Relaxed structures: Co5Ni3Si4

In Co5Ni3Si4, one Si atom in 8 (site 4 of 4) was replaced by Ge, As or Sb. All runs used one cell of 24 atoms, in which the atoms and the lattice relaxed.

Co5Ni3Si4 (Pm), relaxed in r2SCAN:
{"group": "Pm", "cell": {"a": 4.866, "b": 3.668, "c": 6.995, "beta": 90.02}, "sites": [["Co", "1a", 0.1726, 0, 0.5635], ["Co", "1a", 0.5397, 0, 0.2877], ["Co", "1a", 0.6682, 0, 0.937], ["Co", "1b", 0.4583, 0.5, 0.7183], ["Co", "1b", 0.9573, 0.5, 0.785], ["Ni", "1a", 0.0396, 0, 0.2095], ["Ni", "1b", 0.327, 0.5, 0.0651], ["Ni", "1b", 0.833, 0.5, 0.4343], ["Si", "1a", 0.2033, 0, 0.8861], ["Si", "1a", 0.7038, 0, 0.6109], ["Si", "1b", 0.3052, 0.5, 0.3981], ["Si", "1b", 0.792, 0.5, 0.1044]]}

Co5Ni3Si4 (Pm), relaxed in PBEsol:
{"group": "Pm", "cell": {"a": 4.864, "b": 3.667, "c": 6.985, "beta": 90.01}, "sites": [["Co", "1a", 0.1722, 0, 0.4364], ["Co", "1a", 0.5389, 0, 0.7128], ["Co", "1a", 0.6686, 0, 0.0631], ["Co", "1b", 0.4598, 0.5, 0.2815], ["Co", "1b", 0.9586, 0.5, 0.2153], ["Ni", "1a", 0.0389, 0, 0.7892], ["Ni", "1b", 0.3256, 0.5, 0.9346], ["Ni", "1b", 0.8333, 0.5, 0.5663], ["Si", "1a", 0.2035, 0, 0.1136], ["Si", "1a", 0.7037, 0, 0.3897], ["Si", "1b", 0.3055, 0.5, 0.6015], ["Si", "1b", 0.7915, 0.5, 0.8961]]}

Co5Ni3Si4 (Pm), relaxed in HSE06:
{"group": "Pm", "cell": {"a": 4.87, "b": 3.631, "c": 6.992, "beta": 90.42}, "sites": [["Co", "1a", 0.1714, 0, 0.564], ["Co", "1a", 0.5413, 0, 0.2906], ["Co", "1a", 0.6659, 0, 0.9355], ["Co", "1b", 0.4513, 0.5, 0.7201], ["Co", "1b", 0.9519, 0.5, 0.7852], ["Ni", "1a", 0.0408, 0, 0.2018], ["Ni", "1b", 0.3378, 0.5, 0.067], ["Ni", "1b", 0.833, 0.5, 0.4345], ["Si", "1a", 0.2036, 0, 0.8855], ["Si", "1a", 0.7046, 0, 0.6128], ["Si", "1b", 0.3031, 0.5, 0.3987], ["Si", "1b", 0.7951, 0.5, 0.1043]]}

Ge substituting for Si (site 4 of 4) in Co5Ni3Si4 (Pm), 1 in 8, relaxed in r2SCAN:
24
Lattice="-4.8868 3.6801 -0.0042 4.8868 3.6801 0.0042 -0.006 3.6801 -7.0176" pbc="T T T"
Co -1.624 7.361 -6.576
Co 3.263 7.359 -6.572
Si -3.892 7.364 -6.222
Si 0.995 7.356 -6.218
Co -0.212 5.52 -5.517
Co -0.212 9.2 -5.515
Co 2.239 5.52 -5.059
Co -2.645 5.52 -5.042
Si -1.444 3.674 -4.299
Si -1.444 7.366 -4.299
Co 0.831 3.654 -3.972
Co 0.831 7.386 -3.972
Ni -0.867 5.52 -3.067
Ni 4.084 5.52 -3.041
Si -3.4 5.52 -2.789
Ge 1.469 5.52 -2.781
Co -2.236 3.705 -2.014
Co 2.65 3.655 -2.01
Ni 0.189 3.668 -1.453
Ni 0.189 7.373 -1.453
Si -1.019 1.84 -0.728
Si -1.021 5.52 -0.738
Ni 1.602 1.84 -0.453
Ni 1.604 5.52 -0.421

Ge substituting for Si (site 4 of 4) in Co5Ni3Si4 (Pm), 1 in 8, relaxed in PBEsol:
24
Lattice="-4.8841 3.6792 -0.0028 4.8841 3.6792 0.0028 -0.0041 3.6792 -7.0057" pbc="T T T"
Co -1.619 7.359 -6.564
Co 3.265 7.357 -6.561
Si -3.889 7.362 -6.214
Si 0.995 7.355 -6.211
Co -0.204 5.519 -5.504
Co -0.204 9.198 -5.504
Co 2.247 5.519 -5.051
Co -2.635 5.519 -5.033
Si -1.444 3.674 -4.286
Si -1.444 7.364 -4.286
Co 0.829 3.653 -3.965
Co 0.829 7.385 -3.965
Ni -0.861 5.519 -3.056
Ni 4.083 5.519 -3.033
Si -3.396 5.519 -2.787
Ge 1.474 5.519 -2.782
Co -2.239 3.704 -2.006
Co 2.645 3.654 -2.003
Ni 0.187 3.668 -1.462
Ni 0.187 7.37 -1.462
Si -1.021 1.84 -0.723
Si -1.021 5.519 -0.732
Ni 1.594 1.84 -0.454
Ni 1.595 5.519 -0.423

Ge substituting for Si (site 4 of 4) in Co5Ni3Si4 (Pm), 1 in 8, relaxed in HSE06:
24
Lattice="-4.8879 3.6456 -0.0258 4.8879 3.6456 0.0258 -0.037 3.6456 -7.0158" pbc="T T T"
Co -1.659 7.293 -6.569
Co 3.229 7.29 -6.544
Si -3.915 7.294 -6.233
Si 0.973 7.289 -6.207
Co -0.261 5.468 -5.519
Co -0.264 9.114 -5.516
Co -2.704 5.468 -5.062
Co 2.178 5.468 -5.062
Si -1.463 3.635 -4.319
Si -1.463 7.302 -4.319
Co 0.803 3.619 -3.97
Co 0.803 7.318 -3.97
Ni -0.885 5.468 -3.081
Ni 4.07 5.468 -3.022
Si -3.421 5.468 -2.809
Ge 1.441 5.468 -2.773
Co 2.654 3.621 -2.016
Co -2.234 3.67 -2.042
Ni 0.191 3.638 -1.397
Ni 0.191 7.299 -1.397
Si -1.006 1.823 -0.732
Si -1.012 5.468 -0.745
Ni 1.652 1.823 -0.461
Ni 1.658 5.468 -0.425

As substituting for Si (site 4 of 4) in Co5Ni3Si4 (Pm), 1 in 8, relaxed in r2SCAN:
24
Lattice="-4.9172 3.6709 0.0057 4.9172 3.6709 -0.0057 0.0083 3.6709 -7.0138" pbc="T T T"
Co -1.635 7.345 -6.572
Co 3.283 7.338 -6.578
Si -3.894 7.345 -6.202
Si 1.023 7.339 -6.208
Co -0.209 5.506 -5.523
Co -0.198 9.177 -5.516
Co -2.656 5.506 -5.021
Co 2.263 5.506 -5.036
Si -1.409 3.67 -4.316
Si -1.409 7.342 -4.316
Co 0.849 3.661 -3.962
Co 0.849 7.351 -3.962
Ni -0.858 5.506 -3.049
Ni 4.146 5.506 -3.05
Si -3.411 5.506 -2.775
As 1.462 5.506 -2.789
Co -2.255 3.664 -2.043
Co 2.662 3.677 -2.048
Ni 0.178 3.652 -1.431
Ni 0.178 7.361 -1.431
Si -1.029 1.835 -0.716
Si -1.052 5.506 -0.731
Ni 1.613 1.835 -0.455
Ni 1.606 5.506 -0.436

As substituting for Si (site 4 of 4) in Co5Ni3Si4 (Pm), 1 in 8, relaxed in PBEsol:
24
Lattice="-4.907 3.6709 0.0045 4.907 3.6709 -0.0045 0.0066 3.6709 -7.0034" pbc="T T T"
Co -1.63 7.344 -6.562
Co 3.277 7.339 -6.566
Si -3.891 7.344 -6.198
Si 1.016 7.339 -6.202
Co -0.203 5.506 -5.51
Co -0.194 9.177 -5.504
Co -2.646 5.506 -5.017
Co 2.264 5.506 -5.031
Si -1.414 3.671 -4.302
Si -1.414 7.341 -4.302
Co 0.845 3.661 -3.955
Co 0.845 7.351 -3.955
Ni -0.853 5.506 -3.039
Ni 4.132 5.506 -3.041
Si -3.403 5.506 -2.776
As 1.47 5.506 -2.792
Co -2.255 3.666 -2.031
Co 2.652 3.676 -2.036
Ni 0.177 3.654 -1.444
Ni 0.177 7.358 -1.444
Si -1.026 1.835 -0.713
Si -1.044 5.506 -0.723
Ni 1.603 1.835 -0.457
Ni 1.596 5.506 -0.44

As substituting for Si (site 4 of 4) in Co5Ni3Si4 (Pm), 1 in 8, relaxed in HSE06:
24
Lattice="-4.9181 3.6386 -0.0103 4.9181 3.6386 0.0103 -0.0145 3.6386 -7.0005" pbc="T T T"
Co -1.655 7.28 -6.55
Co 3.263 7.275 -6.539
Si -3.906 7.277 -6.2
Si 1.012 7.277 -6.19
Co -0.245 5.458 -5.508
Co -0.236 9.097 -5.501
Co -2.7 5.458 -5.033
Co 2.214 5.458 -5.038
Si -1.417 3.636 -4.318
Si -1.417 7.279 -4.318
Co 0.834 3.635 -3.957
Co 0.834 7.281 -3.957
Ni -0.854 5.458 -3.047
Ni 4.135 5.458 -3.026
Si -3.432 5.458 -2.792
As 1.451 5.458 -2.78
Co -2.259 3.637 -2.075
Co 2.659 3.64 -2.064
Ni 0.172 3.626 -1.38
Ni 0.172 7.289 -1.38
Si -1.028 1.819 -0.715
Si -1.06 5.458 -0.731
Ni 1.642 1.819 -0.466
Ni 1.646 5.458 -0.444

Sb substituting for Si (site 4 of 4) in Co5Ni3Si4 (Pm), 1 in 8, relaxed in r2SCAN:
24
Lattice="-4.9299 3.7102 -0.0259 4.9299 3.7102 0.0259 -0.0371 3.7102 -7.0889" pbc="T T T"
Co -1.659 7.419 -6.647
Co 3.271 7.422 -6.621
Si -3.94 7.431 -6.302
Si 0.99 7.41 -6.276
Co -0.236 5.565 -5.59
Co -0.24 9.275 -5.593
Co -2.685 5.565 -5.097
Co 2.238 5.565 -5.149
Si -1.468 3.696 -4.381
Si -1.468 7.435 -4.381
Co 0.793 3.625 -4.04
Co 0.793 7.506 -4.04
Ni -0.957 5.565 -3.146
Ni 4.116 5.565 -3.053
Si -3.461 5.565 -2.81
Sb 1.464 5.565 -2.794
Co 2.696 3.625 -2.002
Co -2.234 3.796 -2.028
Ni 0.185 3.682 -1.424
Ni 0.185 7.449 -1.424
Si -1.031 1.855 -0.728
Si -1.042 5.565 -0.743
Ni 1.615 1.855 -0.447
Ni 1.632 5.565 -0.349

Sb substituting for Si (site 4 of 4) in Co5Ni3Si4 (Pm), 1 in 8, relaxed in PBEsol:
24
Lattice="-4.9249 3.7088 -0.0236 4.9249 3.7088 0.0236 -0.0338 3.7088 -7.075" pbc="T T T"
Co -1.653 7.416 -6.634
Co 3.272 7.42 -6.61
Si -3.936 7.429 -6.292
Si 0.989 7.407 -6.268
Co -0.227 5.563 -5.574
Co -0.231 9.272 -5.58
Co -2.672 5.563 -5.086
Co 2.248 5.563 -5.141
Si -1.468 3.696 -4.364
Si -1.468 7.43 -4.364
Co 0.792 3.622 -4.033
Co 0.792 7.504 -4.033
Ni -0.952 5.563 -3.13
Ni 4.114 5.563 -3.045
Si -3.452 5.563 -2.807
Sb 1.468 5.563 -2.797
Co 2.689 3.626 -1.992
Co -2.236 3.792 -2.016
Ni 0.183 3.683 -1.437
Ni 0.183 7.444 -1.437
Si -1.029 1.854 -0.722
Si -1.04 5.563 -0.736
Ni 1.604 1.854 -0.448
Ni 1.625 5.563 -0.353

Sb substituting for Si (site 4 of 4) in Co5Ni3Si4 (Pm), 1 in 8, relaxed in HSE06:
24
Lattice="-4.9302 3.6805 -0.04 4.9302 3.6805 0.04 -0.0574 3.6805 -7.0736" pbc="T T T"
Co -1.678 7.357 -6.622
Co 3.252 7.365 -6.582
Si -3.946 7.365 -6.293
Si 0.984 7.357 -6.253
Co -0.268 5.521 -5.578
Co -0.278 9.201 -5.579
Co -2.726 5.521 -5.102
Co 2.187 5.521 -5.143
Si -1.467 3.658 -4.386
Si -1.467 7.383 -4.386
Co 0.785 3.604 -4.032
Co 0.785 7.438 -4.032
Ni -0.96 5.521 -3.157
Ni 4.105 5.521 -3.026
Si -3.475 5.521 -2.829
Sb 1.44 5.521 -2.779
Co -2.239 3.766 -2.061
Co 2.691 3.595 -2.021
Ni 0.177 3.669 -1.37
Ni 0.177 7.372 -1.37
Si -1.017 1.84 -0.724
Si -1.064 5.521 -0.745
Ni 1.632 1.84 -0.455
Ni 1.681 5.521 -0.358
